Relaxed structures: NbRu3

In NbRu3, one Nb atom in 8 was replaced by V, Hf or Ta. All runs used one cell of 32 atoms, in which the atoms and the lattice relaxed.

NbRu3 (Pm-3m), relaxed in HISS:
{"group": "Pm-3m", "cell": {"a": 3.835}, "sites": [["Nb", "1a", 0, 0, 0], ["Ru", "3c", 0, 0.5, 0.5]]}

V substituting for Nb in NbRu3 (Pm-3m), 1 in 8, relaxed in r2SCAN:
{"group": "Pm-3m", "cell": {"a": 7.721}, "sites": [["Nb", "1b", 0.5, 0.5, 0.5], ["Nb", "3c", 0, 0.5, 0.5], ["Nb", "3d", 0, 0, 0.5], ["Ru", "12i", 0, 0.2446, 0.2446], ["Ru", "12j", 0.2503, 0.2503, 0.5], ["V", "1a", 0, 0, 0]]}

V substituting for Nb in NbRu3 (Pm-3m), 1 in 8, relaxed in PBEsol:
{"group": "Pm-3m", "cell": {"a": 7.681}, "sites": [["Nb", "1b", 0.5, 0.5, 0.5], ["Nb", "3c", 0, 0.5, 0.5], ["Nb", "3d", 0, 0, 0.5], ["Ru", "12i", 0, 0.2449, 0.2449], ["Ru", "12j", 0.2503, 0.2503, 0.5], ["V", "1a", 0, 0, 0]]}

V substituting for Nb in NbRu3 (Pm-3m), 1 in 8, relaxed in HSE06:
{"group": "Pm-3m", "cell": {"a": 7.673}, "sites": [["Nb", "1b", 0.5, 0.5, 0.5], ["Nb", "3c", 0, 0.5, 0.5], ["Nb", "3d", 0, 0, 0.5], ["Ru", "12i", 0, 0.2443, 0.2443], ["Ru", "12j", 0.2504, 0.2504, 0.5], ["V", "1a", 0, 0, 0]]}

V substituting for Nb in NbRu3 (Pm-3m), 1 in 8, relaxed in HISS:
{"group": "Pm-3m", "cell": {"a": 7.647}, "sites": [["Nb", "1b", 0.5, 0.5, 0.5], ["Nb", "3c", 0, 0.5, 0.5], ["Nb", "3d", 0, 0, 0.5], ["Ru", "12i", 0, 0.2438, 0.2438], ["Ru", "12j", 0.25, 0.25, 0.5], ["V", "1a", 0, 0, 0]]}

Hf substituting for Nb in NbRu3 (Pm-3m), 1 in 8, relaxed in r2SCAN:
{"group": "Pm-3m", "cell": {"a": 7.757}, "sites": [["Hf", "1a", 0, 0, 0], ["Nb", "1b", 0.5, 0.5, 0.5], ["Nb", "3c", 0, 0.5, 0.5], ["Nb", "3d", 0, 0, 0.5], ["Ru", "12i", 0, 0.2535, 0.2535], ["Ru", "12j", 0.2498, 0.2498, 0.5]]}

Hf substituting for Nb in NbRu3 (Pm-3m), 1 in 8, relaxed in PBEsol:
{"group": "Pm-3m", "cell": {"a": 7.717}, "sites": [["Hf", "1a", 0, 0, 0], ["Nb", "1b", 0.5, 0.5, 0.5], ["Nb", "3c", 0, 0.5, 0.5], ["Nb", "3d", 0, 0, 0.5], ["Ru", "12i", 0, 0.2535, 0.2535], ["Ru", "12j", 0.2497, 0.2497, 0.5]]}

Hf substituting for Nb in NbRu3 (Pm-3m), 1 in 8, relaxed in HSE06:
{"group": "Pm-3m", "cell": {"a": 7.711}, "sites": [["Hf", "1a", 0, 0, 0], ["Nb", "1b", 0.5, 0.5, 0.5], ["Nb", "3c", 0, 0.5, 0.5], ["Nb", "3d", 0, 0, 0.5], ["Ru", "12i", 0, 0.254, 0.254], ["Ru", "12j", 0.2497, 0.2497, 0.5]]}

Hf substituting for Nb in NbRu3 (Pm-3m), 1 in 8, relaxed in HISS:
{"group": "Pm-3m", "cell": {"a": 7.685}, "sites": [["Hf", "1a", 0, 0, 0], ["Nb", "1b", 0.5, 0.5, 0.5], ["Nb", "3c", 0, 0.5, 0.5], ["Nb", "3d", 0, 0, 0.5], ["Ru", "12i", 0, 0.254, 0.254], ["Ru", "12j", 0.2498, 0.2498, 0.5]]}

Ta substituting for Nb in NbRu3 (Pm-3m), 1 in 8, relaxed in r2SCAN:
{"group": "Pm-3m", "cell": {"a": 7.743}, "sites": [["Nb", "1b", 0.5, 0.5, 0.5], ["Nb", "3c", 0, 0.5, 0.5], ["Nb", "3d", 0, 0, 0.5], ["Ru", "12i", 0, 0.2498, 0.2498], ["Ru", "12j", 0.2501, 0.2501, 0.5], ["Ta", "1a", 0, 0, 0]]}

Ta substituting for Nb in NbRu3 (Pm-3m), 1 in 8, relaxed in PBEsol:
{"group": "Pm-3m", "cell": {"a": 7.703}, "sites": [["Nb", "1b", 0.5, 0.5, 0.5], ["Nb", "3c", 0, 0.5, 0.5], ["Nb", "3d", 0, 0, 0.5], ["Ru", "12i", 0, 0.2499, 0.2499], ["Ru", "12j", 0.2501, 0.2501, 0.5], ["Ta", "1a", 0, 0, 0]]}

Ta substituting for Nb in NbRu3 (Pm-3m), 1 in 8, relaxed in HSE06:
{"group": "Pm-3m", "cell": {"a": 7.696}, "sites": [["Nb", "1b", 0.5, 0.5, 0.5], ["Nb", "3c", 0, 0.5, 0.5], ["Nb", "3d", 0, 0, 0.5], ["Ru", "12i", 0, 0.25, 0.25], ["Ru", "12j", 0.2501, 0.2501, 0.5], ["Ta", "1a", 0, 0, 0]]}

Ta substituting for Nb in NbRu3 (Pm-3m), 1 in 8, relaxed in HISS:
{"group": "Pm-3m", "cell": {"a": 7.671}, "sites": [["Nb", "1b", 0.5, 0.5, 0.5], ["Nb", "3c", 0, 0.5, 0.5], ["Nb", "3d", 0, 0, 0.5], ["Ru", "12i", 0, 0.2499, 0.2499], ["Ru", "12j", 0.2502, 0.2502, 0.5], ["Ta", "1a", 0, 0, 0]]}
